Relaxed structures: WMoTe4

Shear strain was applied to WMoTe4 between [010] and [001]. The strain is the decrease of the right angle between them, in hundredths of a radian. Indices refer to the conventional cell of the ordered crystal (Pm). Only the atoms relaxed in the strained cells.

WMoTe4 (Pm), +1.5% shear strain between [010] and [001], relaxed in rVV10:
12
Lattice="-0.0001 -0.0085 6.3903 3.5576 0.0267 0 0.1066 14.2187 0.0088" pbc="T T T"
Mo 1.833 7.339 0.302
Te 3.599 9.336 0.955
Te 1.893 12.865 1.286
Te 1.846 5.134 1.948
Te 3.55 1.603 2.231
Mo 0.054 7.105 2.59
W 1.886 14.222 3.829
Te 1.826 8.695 4.172
Te 0.12 12.202 4.444
Te 0.061 5.738 5.109
Te 1.766 2.233 5.452
W 3.558 0.238 6.077

WMoTe4 (Pm), +3% shear strain between [010] and [001], relaxed in rVV10:
12
Lattice="-0.0002 -0.0085 6.3903 3.5576 0.0534 0 0.2133 14.2187 0.0088" pbc="T T T"
Mo 1.887 7.352 0.273
Te 3.641 9.362 0.926
Te 2.008 12.879 1.316
Te 1.914 5.148 1.919
Te 3.543 1.629 2.261
Mo 0.109 7.104 2.56
W 1.993 14.236 3.859
Te 1.872 8.707 4.142
Te 0.241 12.203 4.472
Te 0.123 5.738 5.08
Te 1.754 2.245 5.481
W 3.559 0.265 6.107

WMoTe4 (Pm), +4.5% shear strain between [010] and [001], relaxed in rVV10:
12
Lattice="-0.0003 -0.0085 6.3903 3.5576 0.0801 0 0.3199 14.2187 0.0088" pbc="T T T"
Mo 1.942 7.365 0.226
Te 3.681 9.387 0.881
Te 2.123 12.893 1.362
Te 1.982 5.163 1.875
Te 3.535 1.655 2.307
Mo 0.164 7.105 2.514
W 2.1 14.25 3.905
Te 1.919 8.719 4.096
Te 0.362 12.204 4.517
Te 0.185 5.74 5.033
Te 1.74 2.257 5.526
W 3.559 0.292 6.153
